Relaxed structures: Sr3Zn4Si2

Hydrostatic pressure was applied to Sr3Zn4Si2. The atoms and the lattice relaxed at each pressure.

Sr3Zn4Si2 (C2/m), relaxed in PBEsol (Quantum ESPRESSO):
{"group": "C2/m", "cell": {"a": 11.473, "b": 4.292, "c": 8.679, "beta": 102.06}, "sites": [["Si", "4i", 0.109, 0.5, 0.2752], ["Sr", "2a", 0, 0, 0], ["Sr", "4i", 0.1676, 0.5, 0.6612], ["Zn", "4i", 0.0524, 0, 0.3829], ["Zn", "4i", 0.2213, 0.5, 0.0632]]}

Sr3Zn4Si2 (C2/m), relaxed in WC (SIESTA):
{"group": "C2/m", "cell": {"a": 11.422, "b": 4.342, "c": 8.742, "beta": 103.47}, "sites": [["Si", "4i", 0.1086, 0.5, 0.2744], ["Sr", "2a", 0, 0, 0], ["Sr", "4i", 0.1681, 0.5, 0.6613], ["Zn", "4i", 0.0516, 0, 0.3843], ["Zn", "4i", 0.2211, 0.5, 0.061]]}

Sr3Zn4Si2 (C2/m), at 1.5 GPa, relaxed in r2SCAN (VASP):
{"group": "C2/m", "cell": {"a": 11.547, "b": 4.289, "c": 8.705, "beta": 101.62}, "sites": [["Si", "4i", 0.1097, 0.5, 0.2753], ["Sr", "2a", 0, 0, 0], ["Sr", "4i", 0.1671, 0.5, 0.6611], ["Zn", "4i", 0.0526, 0, 0.3827], ["Zn", "4i", 0.2216, 0.5, 0.064]]}

Sr3Zn4Si2 (C2/m), at 1.5 GPa, relaxed in PBEsol (Quantum ESPRESSO):
{"group": "C2/m", "cell": {"a": 11.301, "b": 4.273, "c": 8.611, "beta": 102.97}, "sites": [["Si", "4i", 0.1086, 0.5, 0.2748], ["Sr", "2a", 0, 0, 0], ["Sr", "4i", 0.1679, 0.5, 0.6615], ["Zn", "4i", 0.0523, 0, 0.3834], ["Zn", "4i", 0.2209, 0.5, 0.0622]]}

Sr3Zn4Si2 (C2/m), at 1.5 GPa, relaxed in WC (SIESTA):
{"group": "C2/m", "cell": {"a": 11.251, "b": 4.323, "c": 8.672, "beta": 104.35}, "sites": [["Si", "4i", 0.1082, 0.5, 0.2742], ["Sr", "2a", 0, 0, 0], ["Sr", "4i", 0.1682, 0.5, 0.6617], ["Zn", "4i", 0.052, 0, 0.3851], ["Zn", "4i", 0.2205, 0.5, 0.06]]}

Sr3Zn4Si2 (C2/m), at 3 GPa, relaxed in r2SCAN (VASP):
{"group": "C2/m", "cell": {"a": 11.399, "b": 4.268, "c": 8.643, "beta": 102.33}, "sites": [["Si", "4i", 0.1096, 0.5, 0.2751], ["Sr", "2a", 0, 0, 0], ["Sr", "4i", 0.167, 0.5, 0.6614], ["Zn", "4i", 0.053, 0, 0.3834], ["Zn", "4i", 0.2214, 0.5, 0.0633]]}

Sr3Zn4Si2 (C2/m), at 3 GPa, relaxed in PBEsol (Quantum ESPRESSO):
{"group": "C2/m", "cell": {"a": 11.142, "b": 4.258, "c": 8.552, "beta": 103.92}, "sites": [["Si", "4i", 0.1083, 0.5, 0.2745], ["Sr", "2a", 0, 0, 0], ["Sr", "4i", 0.1679, 0.5, 0.662], ["Zn", "4i", 0.0525, 0, 0.384], ["Zn", "4i", 0.2205, 0.5, 0.0611]]}

Sr3Zn4Si2 (C2/m), at 3 GPa, relaxed in WC (SIESTA):
{"group": "C2/m", "cell": {"a": 11.089, "b": 4.308, "c": 8.608, "beta": 105.19}, "sites": [["Si", "4i", 0.1074, 0.5, 0.2736], ["Sr", "2a", 0, 0, 0], ["Sr", "4i", 0.1685, 0.5, 0.6621], ["Zn", "4i", 0.052, 0, 0.3857], ["Zn", "4i", 0.2196, 0.5, 0.0583]]}

Sr3Zn4Si2 (C2/m), at 6 GPa, relaxed in r2SCAN (VASP):
{"group": "C2/m", "cell": {"a": 11.139, "b": 4.237, "c": 8.532, "beta": 103.64}, "sites": [["Si", "4i", 0.1092, 0.5, 0.275], ["Sr", "2a", 0, 0, 0], ["Sr", "4i", 0.1672, 0.5, 0.6621], ["Zn", "4i", 0.053, 0, 0.3844], ["Zn", "4i", 0.2209, 0.5, 0.0622]]}

Sr3Zn4Si2 (C2/m), at 6 GPa, relaxed in PBEsol (Quantum ESPRESSO):
{"group": "C2/m", "cell": {"a": 10.857, "b": 4.241, "c": 8.45, "beta": 105.79}, "sites": [["Si", "4i", 0.1074, 0.5, 0.274], ["Sr", "2a", 0, 0, 0], ["Sr", "4i", 0.1681, 0.5, 0.663], ["Zn", "4i", 0.0531, 0, 0.3854], ["Zn", "4i", 0.2192, 0.5, 0.0588]]}

Sr3Zn4Si2 (C2/m), at 6 GPa, relaxed in WC (SIESTA):
{"group": "C2/m", "cell": {"a": 10.788, "b": 4.301, "c": 8.498, "beta": 107.6}, "sites": [["Si", "4i", 0.1062, 0.5, 0.2727], ["Sr", "2a", 0, 0, 0], ["Sr", "4i", 0.1685, 0.5, 0.6639], ["Zn", "4i", 0.0544, 0, 0.3884], ["Zn", "4i", 0.2169, 0.5, 0.0535]]}
